Relaxed structures: Al2SeS

The amount of Fe in Al2SeS was varied, by putting it in place of one Al atom (site 2 of 4) in cells of 32 and 8 atoms. In each cell the atoms and the lattice relaxed.

Fe substituting for Al (site 2 of 4) in Al2SeS (R3m), 6.25% Fe, spin-polarized, relaxed in PBE+D3(BJ) (VASP):
{"group": "R3m", "cell": {"a": 7.296, "c": 47.339}, "sites": [["Al", "3a", 0, 0, 0.0274], ["Al", "3a", 0, 0, 0.5233], ["Al", "3a", 0, 0, 0.9731], ["Al", "9b", 0.0002, 0.5001, 0.9732], ["Al", "9b", 0.0002, 0.5001, 0.0275], ["Al", "9b", 0.0066, 0.5033, 0.5271], ["Al", "9b", 0.008, 0.504, 0.4736], ["Fe", "3a", 0, 0, 0.4704], ["S", "3a", 0, 0, 0.2849], ["S", "3a", 0, 0, 0.3824], ["S", "9b", 0.0004, 0.5002, 0.285], ["S", "9b", 0.1669, 0.3337, 0.7156], ["Se", "3a", 0, 0, 0.7797], ["Se", "3a", 0, 0, 0.8875], ["Se", "9b", 0.0015, 0.5008, 0.7828], ["Se", "9b", 0.1698, 0.3395, 0.2175]]}
